Computed properties of CuInIr4O8 (F-43m)

The starting structure is that of MnRh2O4 (Fd-3m), with Mn replaced by equal parts of Cu and In and Rh replaced by Ir in one ordered arrangement.

We optimised the atoms and lattice with plane-wave PBE in VASP, keeping the symmetry. For comparison we relaxed it with the machine-learned potential MACE-MPA-0.

Computing times, on virtual CPUs of a shared server
Method | k-points | One run
PBE (VASP) | 6×6×6 | 2.6 min on 2 CPUs
MACE-MPA-0 | n/a | under 1 s on 1 CPU
One run is the wall time to compute the 14-atom cell from scratch, at fixed geometry with those k-points, plus any analysis of its bands, orbitals and charges, which differs between methods.

Formation energy (eV/atom): PBE gives −0.540, MACE-MPA-0 gives −0.699
Volume per atom (Å³): PBE gives 12.59, MACE-MPA-0 gives 12.38
Bulk modulus (GPa): MACE-MPA-0 gives 133

It has no band gap in PBE, and the states at the Fermi level are mainly Ir d and O p.

At 0 K, MACE-MPA-0 finds no imaginary vibration at the zone centre.

The crystal is cubic (F-43m). Its primitive cell in extended XYZ format, in Å:
14
Lattice="-3.1466 4.45 3.1466 0 0 6.2933 3.1466 4.45 3.1466" pbc="T T T"
O 1.376 3.477 6.293
O 0 5.423 4.917
O 0 5.423 7.669
O 0 1.272 1.798
O -1.348 3.178 3.147
O -1.376 3.477 6.293
O 0 1.272 4.495
O 1.348 3.178 3.147
Cu 0 6.675 9.44
In 0 0 0
Ir 0 3.351 4.739
Ir 0 3.351 7.848
Ir -1.555 5.549 6.293
Ir 1.555 5.549 6.293